Relaxed structures: PbBi

In PbBi, every Bi atom was replaced by As or Sb. Each began in the structure of PbBi, and the atoms and the lattice relaxed within its symmetry.

PbBi (P-6m2), unstable to distortion according to a learned potential, relaxed in PBEsol (GPAW):
{"group": "P-6m2", "cell": {"a": 3.411, "c": 5.956}, "sites": [["Bi", "1b", 0, 0, 0.5], ["Pb", "1e", "2/3", "1/3", 0]]}

PbAs (P-6m2), unstable to distortion according to a learned potential, relaxed in PBEsol (GPAW):
{"group": "P-6m2", "cell": {"a": 3.267, "c": 5.26}, "sites": [["As", "1b", 0, 0, 0.5], ["Pb", "1e", "2/3", "1/3", 0]]}

PbSb (P-6m2), unstable to distortion according to a learned potential, relaxed in PBEsol (GPAW):
{"group": "P-6m2", "cell": {"a": 3.335, "c": 5.801}, "sites": [["Pb", "1e", "2/3", "1/3", 0], ["Sb", "1b", 0, 0, 0.5]]}

PbSb (P-6m2), held on the lattice of PbBi, relaxed in PBEsol (GPAW):
{"group": "P-6m2", "cell": {"a": 3.411, "c": 5.956}, "sites": [["Pb", "1e", "2/3", "1/3", 0], ["Sb", "1b", 0, 0, 0.5]]}
